Relaxed structures: Na3Tl2Br5

Films of Na3Tl2Br5 with (100) faces were cut to different thicknesses. Each has the bulk's composition, and bare surfaces. Indices refer to the conventional cell of the ordered crystal (C2/m). The in-plane lattice was held at the bulk's, and all atoms relaxed.

Na3Tl2Br5 (C2/m), relaxed in HSE06:
{"group": "C2/m", "cell": {"a": 15.737, "b": 4.44, "c": 11.28, "beta": 125.49}, "sites": [["Br", "2d", 0, 0.5, 0.5], ["Br", "4i", 0.0889, 0.5, 0.915], ["Br", "4i", 0.1938, 0, 0.3086], ["Na", "2a", 0, 0, 0], ["Na", "4i", 0.1148, 0.5, 0.3766], ["Tl", "4i", 0.1721, 0, 0.7695]]}

Na3Tl2Br5 (C2/m), relaxed in PBEsol:
{"group": "C2/m", "cell": {"a": 15.551, "b": 4.303, "c": 11.119, "beta": 125.79}, "sites": [["Br", "2d", 0, 0.5, 0.5], ["Br", "4i", 0.0909, 0.5, 0.9155], ["Br", "4i", 0.1974, 0, 0.3061], ["Na", "2a", 0, 0, 0], ["Na", "4i", 0.1148, 0.5, 0.3765], ["Tl", "4i", 0.171, 0, 0.7693]]}

The (100) surface of Na3Tl2Br5 (C2/m), 6.3 Å film, relaxed in HSE06:
10
Lattice="11.2808 0 0 0 4.4399 0 0 0 17.98" pbc="T T F"
Br 6.428 2.22 6.755
Tl 0.707 2.22 6.97
Br 2.755 0 7.629
Na 7.645 0 7.665
Br 10.253 0 8.99
Na 4.613 2.22 8.99
Na 1.581 0 10.315
Br 6.471 0 10.351
Tl 8.519 2.22 11.01
Br 2.797 2.22 11.225

The (100) surface of Na3Tl2Br5 (C2/m), 6.3 Å film, relaxed in PBEsol:
10
Lattice="11.1184 0 0 0 4.3029 0 0 0 17.98" pbc="T T F"
Br 6.231 2.151 6.699
Tl 0.652 2.151 7.024
Na 7.533 0 7.617
Br 2.692 0 7.671
Br 10.106 0 8.99
Na 4.547 2.151 8.99
Br 6.401 0 10.309
Na 1.56 0 10.363
Tl 8.441 2.151 10.956
Br 2.862 2.151 11.281

The (100) surface of Na3Tl2Br5 (C2/m), 6.3 Å film, relaxed in r2SCAN:
10
Lattice="11.2132 0 0 0 4.3682 0 0 0 17.98" pbc="T T F"
Br 6.353 2.184 6.726
Tl 0.698 2.184 6.971
Na 7.609 0 7.649
Br 2.756 0 7.666
Br 10.192 0 8.99
Na 4.585 2.184 8.99
Na 1.562 0 10.331
Br 6.415 0 10.314
Tl 8.473 2.184 11.009
Br 2.818 2.184 11.254

The (100) surface of Na3Tl2Br5 (C2/m), 12.6 Å film, relaxed in HSE06:
20
Lattice="11.2808 0 0 0 4.4399 0 0 0 24.2875" pbc="T T F"
Br 6.495 2.22 6.644
Tl 0.882 2.22 6.887
Na 7.715 0 7.588
Br 2.9 0 7.965
Br 10.418 0 8.602
Na 4.784 2.22 8.91
Br 6.45 0 10.298
Na 1.432 0 10.466
Tl 8.813 2.22 11.096
Br 2.95 2.22 11.509
Br 10.889 0 12.779
Tl 5.026 0 13.192
Na 1.126 2.22 13.822
Br 7.389 2.22 13.99
Na 9.055 0 15.378
Br 3.421 2.22 15.686
Br 10.938 2.22 16.323
Na 6.124 2.22 16.7
Tl 1.676 0 17.4
Br 7.344 0 17.643

The (100) surface of Na3Tl2Br5 (C2/m), 12.6 Å film, relaxed in PBEsol:
20
Lattice="11.1184 0 0 0 4.3029 0 0 0 24.2875" pbc="T T F"
Br 6.269 2.151 6.665
Tl 0.795 2.151 6.978
Na 7.56 0 7.63
Br 2.8 0 8.004
Br 10.217 0 8.692
Na 4.683 2.151 8.981
Br 6.349 0 10.349
Na 1.388 0 10.496
Tl 8.68 2.151 11.083
Br 2.965 2.151 11.54
Br 10.674 0 12.747
Tl 4.96 0 13.205
Na 1.133 2.151 13.792
Br 7.291 2.151 13.938
Na 8.956 0 15.307
Br 3.422 2.151 15.595
Br 10.839 2.151 16.283
Na 6.08 2.151 16.657
Tl 1.727 0 17.31
Br 7.37 0 17.622

The (100) surface of Na3Tl2Br5 (C2/m), 12.6 Å film, relaxed in r2SCAN:
20
Lattice="11.2132 0 0 0 4.3682 0 0 0 24.2875" pbc="T T F"
Br 6.401 2.184 6.676
Tl 0.868 2.184 6.894
Na 7.653 0 7.637
Br 2.88 0 7.988
Br 10.34 0 8.644
Na 4.739 2.184 8.966
Br 6.392 0 10.325
Na 1.407 0 10.473
Tl 8.771 2.184 11.073
Br 2.946 2.184 11.514
Br 10.81 0 12.774
Tl 4.985 0 13.214
Na 1.136 2.184 13.815
Br 7.364 2.184 13.963
Na 9.017 0 15.322
Br 3.416 2.184 15.643
Br 10.876 2.184 16.299
Na 6.103 2.184 16.65
Tl 1.674 0 17.394
Br 7.355 0 17.612

The (100) surface of Na3Tl2Br5 (C2/m), 18.9 Å film, relaxed in HSE06:
30
Lattice="11.2808 0 0 0 4.4399 0 0 0 30.595" pbc="T T F"
Br 6.476 2.22 6.567
Tl 0.823 2.22 6.855
Na 7.695 0 7.516
Br 2.858 0 7.872
Br 10.373 0 8.609
Na 4.751 2.22 8.825
Br 6.473 0 10.214
Na 1.413 0 10.402
Tl 8.768 2.22 11.108
Br 2.925 2.22 11.388
Br 10.908 0 12.78
Tl 5.001 0 13.121
Na 1.134 2.22 13.816
Br 7.471 2.22 14.161
Na 9.226 0 15.298
Br 3.585 2.22 15.298
Br 10.981 2.22 16.434
Na 6.037 2.22 16.779
Tl 2.17 0 17.474
Br 7.544 0 17.815
Br 4.246 2.22 19.207
Tl 9.684 2.22 19.487
Na 5.757 0 20.193
Br 0.698 0 20.381
Na 2.42 2.22 21.77
Br 8.079 0 21.986
Br 4.313 0 22.723
Na 10.756 0 23.079
Tl 6.347 2.22 23.74
Br 0.695 2.22 24.028

The (100) surface of Na3Tl2Br5 (C2/m), 18.9 Å film, relaxed in PBEsol:
30
Lattice="11.1184 0 0 0 4.3029 0 0 0 30.595" pbc="T T F"
Br 6.254 2.151 6.634
Tl 0.74 2.151 7
Na 7.55 0 7.597
Br 2.764 0 7.972
Br 10.176 0 8.748
Na 4.659 2.151 8.948
Br 6.371 0 10.302
Na 1.374 0 10.489
Tl 8.636 2.151 11.148
Br 2.938 2.151 11.489
Br 10.687 0 12.787
Tl 4.938 0 13.165
Na 1.113 2.151 13.85
Br 7.349 2.151 14.141
Na 9.093 0 15.298
Br 3.534 2.151 15.298
Br 10.837 2.151 16.454
Na 5.955 2.151 16.745
Tl 2.129 0 17.43
Br 7.499 0 17.808
Br 4.13 2.151 19.106
Tl 9.55 2.151 19.447
Na 5.693 0 20.106
Br 0.697 0 20.293
Na 2.408 2.151 21.647
Br 8.01 0 21.847
Br 4.304 0 22.623
Na 10.636 0 22.998
Tl 6.327 2.151 23.595
Br 0.813 2.151 23.961

The (100) surface of Na3Tl2Br5 (C2/m), 18.9 Å film, relaxed in r2SCAN:
30
Lattice="11.2132 0 0 0 4.3682 0 0 0 30.595" pbc="T T F"
Br 6.371 2.184 6.602
Tl 0.805 2.184 6.886
Na 7.632 0 7.56
Br 2.832 0 7.923
Br 10.286 0 8.673
Na 4.707 2.184 8.896
Br 6.414 0 10.237
Na 1.382 0 10.436
Tl 8.727 2.184 11.111
Br 2.915 2.184 11.423
Br 10.821 0 12.793
Tl 4.979 0 13.135
Na 1.13 2.184 13.837
Br 7.43 2.184 14.154
Na 9.171 0 15.298
Br 3.564 2.184 15.298
Br 10.911 2.184 16.441
Na 5.998 2.184 16.758
Tl 2.148 0 17.46
Br 7.52 0 17.802
Br 4.213 2.184 19.172
Tl 9.614 2.184 19.484
Na 5.745 0 20.159
Br 0.714 0 20.358
Na 2.421 2.184 21.699
Br 8.055 0 21.922
Br 4.296 0 22.672
Na 10.709 0 23.035
Tl 6.323 2.184 23.709
Br 0.756 2.184 23.993
